Relaxed structures: In2Ga2BAs5

In In2Ga2BAs5, one As atom in 15 (site 2 of 5) was replaced by N, Ge or Te. All runs used one cell of 30 atoms, in which the atoms and the lattice relaxed.

In2Ga2BAs5 (Cm), relaxed in r2SCAN:
{"group": "Cm", "cell": {"a": 13.242, "b": 3.982, "c": 9.839, "beta": 118.68}, "sites": [["As", "2a", 0.0954, 0.5, 0.1731], ["As", "2a", 0.185, 0, 0.5018], ["As", "2a", 0.3002, 0.5, 0.9482], ["As", "2a", 0.4363, 0, 0.3773], ["As", "2a", 0.4879, 0.5, 0.7571], ["B", "2a", 0.0988, 0.5, 0.388], ["Ga", "2a", 0.0004, 0, 0.0149], ["Ga", "2a", 0.3972, 0, 0.6001], ["In", "2a", 0.1908, 0, 0.7729], ["In", "2a", 0.3081, 0.5, 0.2166]]}

In2Ga2BAs5 (Cm), relaxed in HISS:
{"group": "Cm", "cell": {"a": 13.167, "b": 3.952, "c": 9.778, "beta": 118.68}, "sites": [["As", "2a", 0.096, 0.5, 0.1737], ["As", "2a", 0.1846, 0, 0.5027], ["As", "2a", 0.3003, 0.5, 0.9481], ["As", "2a", 0.4357, 0, 0.3762], ["As", "2a", 0.4881, 0.5, 0.7567], ["B", "2a", 0.0991, 0.5, 0.3889], ["Ga", "2a", 0.0007, 0, 0.0149], ["Ga", "2a", 0.3969, 0, 0.5993], ["In", "2a", 0.1908, 0, 0.7737], ["In", "2a", 0.3079, 0.5, 0.2158]]}

N substituting for As (site 2 of 5) in In2Ga2BAs5 (Cm), 1 in 15, relaxed in r2SCAN:
30
Lattice="-6.5254 -5.9108 -0.0459 -6.5254 5.9108 -0.0459 4.6865 0 -8.4667" pbc="T T T"
Ga -1.968 1.97 -8.378
Ga -1.861 -5.627 -8.193
Ga -1.861 -2.254 -8.193
As -1.429 -0.062 -7.057
As -1.429 4.003 -7.057
N -1.486 -3.941 -6.995
In -5.376 -1.962 -6.721
In 1.15 -0.008 -6.675
In -5.683 1.97 -6.63
B -2.216 -3.941 -5.704
As -4.335 -3.941 -5.431
As -4.489 0.016 -5.303
As -4.489 3.925 -5.303
B -2.358 0.058 -5.208
B -2.358 3.882 -5.208
As -1.753 -1.898 -4.351
As -8.278 -0.072 -4.397
As -1.742 1.97 -4.253
Ga -5.889 -3.941 -3.445
Ga -6.023 -0.086 -3.388
Ga -6.023 4.027 -3.388
As -5.645 1.97 -2.12
As -5.486 -5.856 -1.986
As -5.486 -2.025 -1.986
In -2.88 -1.988 -1.987
In -9.405 0.017 -2.033
In -3.036 1.97 -1.962
As -8.819 -1.999 -0.506
As -2.294 0.029 -0.46
As -9.007 1.97 -0.408

N substituting for As (site 2 of 5) in In2Ga2BAs5 (Cm), 1 in 15, relaxed in PBEsol:
30
Lattice="-6.5031 -5.8679 -0.0461 -6.5031 5.8679 -0.0461 4.67 0 -8.4489" pbc="T T T"
Ga -1.968 1.956 -8.355
Ga -1.846 -5.569 -8.157
Ga -1.846 -2.255 -8.157
N -1.475 -3.912 -6.961
As -1.425 -0.066 -7.037
As -1.425 3.978 -7.037
In -5.355 -1.948 -6.716
In 1.148 -0.008 -6.67
In -5.681 1.956 -6.608
B -2.192 -3.912 -5.652
As -4.308 -3.912 -5.413
As -4.465 0.015 -5.287
As -4.465 3.897 -5.287
B -2.353 0.056 -5.199
B -2.353 3.856 -5.199
As -1.751 -1.905 -4.368
As -8.254 -0.051 -4.414
As -1.739 1.956 -4.256
Ga -5.87 -3.912 -3.449
Ga -6.008 -0.091 -3.382
Ga -6.008 4.003 -3.382
As -5.638 1.956 -2.114
As -5.47 -5.811 -1.97
As -5.47 -2.013 -1.97
In -2.869 -1.982 -2.004
In -9.372 0.026 -2.05
In -3.035 1.956 -1.972
As -8.78 -1.981 -0.516
As -2.277 0.025 -0.47
As -8.99 1.956 -0.399

N substituting for As (site 2 of 5) in In2Ga2BAs5 (Cm), 1 in 15, relaxed in HISS:
30
Lattice="-6.4869 -5.8583 -0.0471 -6.4869 5.8583 -0.0471 4.6568 0 -8.4088" pbc="T T T"
Ga -1.955 1.953 -8.32
Ga -1.846 -5.569 -8.13
Ga -1.846 -2.242 -8.13
As -1.419 -0.064 -7.004
As -1.419 3.969 -7.004
N -1.464 -3.906 -6.946
In -5.347 -1.945 -6.686
In 1.14 -0.008 -6.638
In -5.651 1.953 -6.6
B -2.194 -3.906 -5.64
As -4.313 -3.906 -5.407
As -4.471 0.017 -5.28
As -4.471 3.889 -5.28
B -2.355 0.053 -5.173
B -2.355 3.852 -5.173
As -8.238 -0.056 -4.366
As -1.751 -1.897 -4.319
As -1.741 1.953 -4.222
Ga -5.856 -3.906 -3.435
Ga -5.989 -0.081 -3.369
Ga -5.989 3.987 -3.369
As -5.598 1.953 -2.104
As -5.454 -5.803 -1.976
As -5.454 -2.009 -1.976
In -2.87 -1.969 -1.969
In -9.357 0.016 -2.016
In -3.014 1.953 -1.945
As -8.761 -1.982 -0.505
As -2.274 0.029 -0.458
As -8.95 1.953 -0.411

N substituting for As (site 2 of 5) in In2Ga2BAs5 (Cm), 1 in 15, relaxed in HSE06:
30
Lattice="-6.526 -5.8996 -0.0481 -6.526 5.8996 -0.0481 4.684 0 -8.4649" pbc="T T T"
Ga -1.972 1.967 -8.376
Ga -1.863 -5.609 -8.18
Ga -1.863 -2.257 -8.18
N -1.479 -3.933 -6.986
As -1.429 -0.063 -7.047
As -1.429 3.996 -7.047
In -5.377 -1.959 -6.727
In 1.149 -0.008 -6.679
In -5.685 1.967 -6.634
B -2.209 -3.933 -5.688
As -4.331 -3.933 -5.44
As -4.489 0.015 -5.311
As -4.489 3.918 -5.311
B -2.366 0.057 -5.207
B -2.366 3.876 -5.207
As -1.761 -1.904 -4.359
As -8.287 -0.063 -4.407
As -1.75 1.967 -4.256
Ga -5.89 -3.933 -3.456
Ga -6.026 -0.086 -3.393
Ga -6.026 4.019 -3.393
As -5.641 1.967 -2.122
As -5.487 -5.843 -1.985
As -5.487 -2.023 -1.985
In -2.885 -1.986 -1.992
In -9.411 0.019 -2.04
In -3.036 1.967 -1.963
As -8.818 -1.994 -0.513
As -2.292 0.027 -0.465
As -9.011 1.967 -0.414

Ge substituting for As (site 2 of 5) in In2Ga2BAs5 (Cm), 1 in 15, relaxed in r2SCAN:
30
Lattice="-6.6545 -5.9166 -0.0369 -6.6545 5.9166 -0.0369 4.7921 0 -8.6387" pbc="T T T"
Ga -1.923 1.972 -8.56
Ga -1.914 -5.872 -8.544
Ga -1.914 -2.017 -8.544
As -1.414 -0.004 -7.172
As -1.414 3.949 -7.172
Ge -1.443 -3.944 -7.132
In -5.46 -1.967 -6.827
In 1.195 -0.005 -6.79
In -5.536 1.972 -6.843
As -4.525 -3.944 -5.395
As -4.491 0.02 -5.433
As -4.491 3.924 -5.433
B -2.435 -3.944 -5.302
B -2.398 -0.002 -5.317
B -2.398 3.946 -5.317
As -8.457 -0.004 -4.352
As -1.803 -1.969 -4.315
As -1.808 1.972 -4.317
Ga -6.117 -3.944 -3.503
Ga -6.091 0.003 -3.53
Ga -6.091 3.942 -3.53
As -5.658 -1.964 -2.14
As 0.997 -0.008 -2.103
As -5.643 1.972 -2.141
In -3.048 -1.979 -1.996
In -9.702 0.007 -2.033
In -3.036 1.972 -1.982
As -9.047 -1.959 -0.484
As -9.047 1.972 -0.475
As -2.393 -0.013 -0.448

Ge substituting for As (site 2 of 5) in In2Ga2BAs5 (Cm), 1 in 15, relaxed in PBEsol:
30
Lattice="-6.6315 -5.8749 -0.0392 -6.6315 5.8749 -0.0392 4.7724 0 -8.6225" pbc="T T T"
Ga -1.906 -5.83 -8.525
Ga -1.906 -2.003 -8.525
Ga -1.917 1.958 -8.539
Ge -1.444 -3.917 -7.105
As -1.411 -0.006 -7.149
As -1.411 3.923 -7.149
In -5.442 -1.954 -6.816
In 1.189 -0.005 -6.777
In -5.52 1.958 -6.834
As -4.502 -3.917 -5.38
As -4.468 0.022 -5.422
As -4.468 3.894 -5.422
B -2.424 -3.917 -5.277
B -2.386 -0.003 -5.302
B -2.386 3.92 -5.302
As -8.433 0 -4.362
As -1.802 -1.958 -4.323
As -1.808 1.958 -4.326
Ga -6.104 -3.917 -3.504
Ga -6.075 0.004 -3.534
Ga -6.075 3.912 -3.534
As -5.645 -1.949 -2.135
As 0.986 -0.009 -2.096
As -5.627 1.958 -2.135
In -3.042 -1.965 -2.009
In -9.674 0.007 -2.048
In -3.027 1.958 -1.993
As -9.016 -1.943 -0.488
As -9.019 1.958 -0.478
As -2.384 -0.015 -0.449

Te substituting for As (site 2 of 5) in In2Ga2BAs5 (Cm), 1 in 15, relaxed in r2SCAN:
30
Lattice="-6.6413 -6.1009 -0.0163 -6.6413 6.1009 -0.0163 4.8094 0 -8.6098" pbc="T T T"
Ga -1.943 -1.835 -8.606
Ga -1.943 5.902 -8.606
Ga -1.875 2.034 -8.487
Te -1.374 -4.067 -7.169
As -1.397 0.027 -7.102
As -1.397 4.04 -7.102
In -5.411 -2.036 -6.735
In 1.231 0.002 -6.719
In -5.169 2.034 -6.747
As -4.475 -0.029 -5.356
As -4.475 4.096 -5.356
As -4.52 -4.067 -5.345
B -2.365 -0.021 -5.227
B -2.365 4.088 -5.227
B -2.426 -4.067 -5.096
As -1.814 -2.034 -4.301
As -8.455 0.001 -4.317
As -1.816 2.034 -4.347
Ga -6.148 -4.067 -3.463
Ga -6.109 0.029 -3.468
Ga -6.109 4.038 -3.468
As -5.642 -2.019 -2.163
As 0.999 -0.015 -2.147
As -5.611 2.034 -2.109
In -3.026 -2.017 -1.966
In -9.667 -0.017 -1.982
In -2.989 2.034 -2.001
As -9.092 -2.043 -0.476
As -2.45 0.01 -0.459
As -9.019 2.034 -0.528

Te substituting for As (site 2 of 5) in In2Ga2BAs5 (Cm), 1 in 15, relaxed in PBEsol:
30
Lattice="-6.619 -6.0674 -0.0131 -6.619 6.0674 -0.0131 4.7972 0 -8.5874" pbc="T T T"
Ga -1.934 -1.823 -8.571
Ga -1.934 5.868 -8.571
Ga -1.862 2.022 -8.449
Te -1.364 -4.045 -7.138
As -1.387 0.027 -7.062
As -1.387 4.018 -7.062
In -5.388 -2.026 -6.709
In 1.231 0.003 -6.696
In -5.145 2.022 -6.732
As -4.491 -4.045 -5.321
As -4.449 -0.028 -5.331
As -4.449 4.073 -5.331
B -2.355 -0.023 -5.208
B -2.355 4.068 -5.208
B -2.408 -4.045 -5.09
As -1.813 2.022 -4.356
As -1.809 -2.025 -4.304
As -8.428 0.002 -4.317
Ga -6.13 -4.045 -3.454
Ga -6.091 0.032 -3.455
Ga -6.091 4.013 -3.455
As -5.626 -2.009 -2.152
As 0.993 -0.014 -2.138
As -5.591 2.022 -2.09
In -3.017 -2.003 -1.973
In -9.636 -0.02 -1.986
In -2.975 2.022 -2.01
As -9.069 -2.035 -0.471
As -2.45 0.012 -0.458
As -8.987 2.022 -0.533

Te substituting for As (site 2 of 5) in In2Ga2BAs5 (Cm), 1 in 15, relaxed in HSE06:
30
Lattice="-6.6375 -6.0982 -0.0109 -6.6375 6.0982 -0.0109 4.8136 0 -8.6142" pbc="T T T"
Ga -1.931 -1.835 -8.599
Ga -1.931 5.9 -8.599
Ga -1.863 2.033 -8.482
Te -1.369 -4.065 -7.151
As -1.386 0.027 -7.088
As -1.386 4.039 -7.088
In -5.397 -2.035 -6.733
In 1.241 0.002 -6.722
In -5.16 2.033 -6.749
As -4.464 -0.027 -5.36
As -4.464 4.092 -5.36
As -4.508 -4.065 -5.349
B -2.359 -0.019 -5.22
B -2.359 4.084 -5.22
B -2.416 -4.065 -5.094
As -1.822 -2.032 -4.303
As -8.459 -0.001 -4.314
As -1.824 2.033 -4.349
Ga -6.144 -4.065 -3.467
Ga -6.106 0.029 -3.47
Ga -6.106 4.037 -3.47
As -5.635 -2.019 -2.158
As 1.003 -0.014 -2.147
As -5.605 2.033 -2.105
In -3.023 -2.015 -1.966
In -9.66 -0.018 -1.977
In -2.987 2.033 -2.001
As -9.088 -2.043 -0.469
As -2.45 0.01 -0.458
As -9.014 2.033 -0.523
